KRb3Se2Br6Cl6 (R3m)

KRb3Se2Br6Cl6 was derived from K2SeBr6 (Fm-3m) by making a 2 + 2 superlattice of Br and Cl (111) planes, then replacing 75% of the K by Rb in an ordered pattern.

How was it computed?
The geometry is from r2SCAN+D3(BJ) (VASP, 450 eV cutoff) under symmetry constraints. Values from PBE+D3(BJ) (VASP) follow a separate relaxation.

Computing times, on virtual CPUs of a shared server
Method | k-points | One run
r2SCAN+D3(BJ) (VASP) | 3×3×3 | 5.8 min on 2 CPUs
PBE+D3(BJ) (VASP) | 3×3×3 | 4.4 min on 1 CPU
r2SCAN+rVV10 (VASP) | 3×3×3 | 11 min on 2 CPUs
One run is the wall time to compute the 18-atom cell from scratch, at fixed geometry with those k-points, plus any analysis of its bands, orbitals and charges, which differs between methods.

The formation energy's elemental references include the Br2 molecule.

Where are the atoms?
The crystal is trigonal (R3m). Its primitive cell in fractional coordinates:
a, b, c = 7.251, 7.251, 12.438 Å; α, β, γ = 73.05°, 90°, 120°
K 0.1208 0.2416 0.6376
Rb 0.6302 0.2605 0.1093
Rb 0.3784 0.7567 0.8649
Rb 0.8696 0.7391 0.3913
Se 0.0026 0.0052 0.9922
Se 0.4975 0.9951 0.5074
Cl 0.3585 0.2436 0.8713
Cl 0.6164 0.7567 0.6269
Cl 0.8851 0.2436 0.8713
Cl 0.6164 0.2328 0.6269
Cl 0.8851 0.7702 0.8713
Cl 0.1403 0.7567 0.6269
Br 0.8715 0.2445 0.3825
Br 0.1259 0.7557 0.1184
Br 0.373 0.2445 0.3825
Br 0.1259 0.2519 0.1184
Br 0.373 0.746 0.3825
Br 0.6297 0.7557 0.1184

What does the calculation predict?
Property | Method and value
Band gap (eV) | r2SCAN+D3(BJ) gives 2.26, PBE+D3(BJ) gives 1.96
Formation energy (eV/atom) | r2SCAN+D3(BJ) gives −1.300, PBE+D3(BJ) gives −1.224
Volume per atom (Å³) | r2SCAN+D3(BJ) gives 29.63, PBE+D3(BJ) gives 30.14

In r2SCAN+D3(BJ) the gap is direct in this ordered cell; the valence edge is mainly Br p and Cl p.